Crystal record: NbMo3 (Cmmm)

NbMo3 was built from NbW3 (Cmmm; itself made from W by substitution) by replacing W by Mo.

Method
The geometry is from PBEsol (VASP, 450 eV cutoff) under symmetry constraints. Values from the machine-learned potential SevenNet-l3i5 follow a separate relaxation.

Computing times, on virtual CPUs of a shared server
Method | k-points | One run
PBEsol (VASP) | 15×15×4 | not given
TPSS (Quantum ESPRESSO) | 15×15×4 | 3.2 min on 8 CPUs
SevenNet-l3i5 | n/a | under 1 s on 1 CPU
One run is the wall time to compute the 4-atom cell from scratch, at fixed geometry with those k-points, plus any analysis of its bands, orbitals and charges, which differs between methods.

The density of states is a broadened average over interpolated bands, and can be 20% or more from the value at the Fermi level itself. The Fermi velocity is from interpolated bands, which at times puts it 10 to 20% too low.

Properties
Property | PBEsol | SevenNet-l3i5
Formation energy (eV/atom) | −0.059 | −0.075
Volume per atom (Å³) | 15.81 | 16.40
Bulk modulus (GPa) | 255 | 243
Density of states at E_F (states/eV per atom) | 0.50 | n/a
Shear modulus (GPa) | 110 | 38
Debye temperature from elasticity (K) | 439 | 266
Highest phonon at Γ (cm⁻¹) | 264 | 222
Mean Fermi velocity (10⁵ m/s) | 7.2 | n/a

It has no band gap in PBEsol, and the states at the Fermi level are mainly Mo d.

Stability
At 0 K, PBEsol finds no imaginary vibration at the zone centre.

Structure
data_NbMo3
_symmetry_space_group_name_H-M 'Cmmm'
_symmetry_Int_Tables_number 65
_cell_length_a 3.16
_cell_length_b 4.48
_cell_length_c 8.938
_cell_angle_alpha 90
_cell_angle_beta 90
_cell_angle_gamma 90
loop_
_atom_site_label
_atom_site_fract_x
_atom_site_fract_y
_atom_site_fract_z
Nb1 0 0 0
Mo1 0 0.5 0.2565
Mo2 0 0 0.5